Relaxed structures: InAlZnO4

Biaxial strain was applied to InAlZnO4 in the (0001) plane. Positive strain is tensile. Indices refer to the conventional cell of the ordered crystal (R3m). The atoms and the rest of the lattice relaxed, so that the only stress is the imposed one.

InAlZnO4 (R3m), -1% biaxial strain in the (0001) plane, relaxed in PBE (VASP):
{"group": "R3m", "cell": {"a": 3.262, "c": 26.177}, "sites": [["Al", "3a", 0, 0, 0.2129], ["In", "3a", 0, 0, 0.9953], ["O", "3a", 0, 0, 0.1401], ["O", "3a", 0, 0, 0.2857], ["O", "3a", 0, 0, 0.7051], ["O", "3a", 0, 0, 0.8798], ["Zn", "3a", 0, 0, 0.7812]]}

InAlZnO4 (R3m), +1% biaxial strain in the (0001) plane, relaxed in PBE (VASP):
{"group": "R3m", "cell": {"a": 3.328, "c": 25.73}, "sites": [["Al", "3a", 0, 0, 0.2129], ["In", "3a", 0, 0, 0.9954], ["O", "3a", 0, 0, 0.1394], ["O", "3a", 0, 0, 0.2861], ["O", "3a", 0, 0, 0.7045], ["O", "3a", 0, 0, 0.8795], ["Zn", "3a", 0, 0, 0.7821]]}

InAlZnO4 (R3m), +2% biaxial strain in the (0001) plane, relaxed in PBE (VASP):
{"group": "R3m", "cell": {"a": 3.361, "c": 25.503}, "sites": [["Al", "3a", 0, 0, 0.7871], ["In", "3a", 0, 0, 0.0045], ["O", "3a", 0, 0, 0.1206], ["O", "3a", 0, 0, 0.2958], ["O", "3a", 0, 0, 0.7136], ["O", "3a", 0, 0, 0.861], ["Zn", "3a", 0, 0, 0.2174]]}

InAlZnO4 (R3m), +2% biaxial strain in the (0001) plane, other dimensions held, relaxed in PBE (VASP):
{"group": "R3m", "cell": {"a": 3.361, "c": 25.956}, "sites": [["Al", "3a", 0, 0, 0.787], ["In", "3a", 0, 0, 0.0047], ["O", "3a", 0, 0, 0.1205], ["O", "3a", 0, 0, 0.2957], ["O", "3a", 0, 0, 0.7139], ["O", "3a", 0, 0, 0.8604], ["Zn", "3a", 0, 0, 0.2177]]}
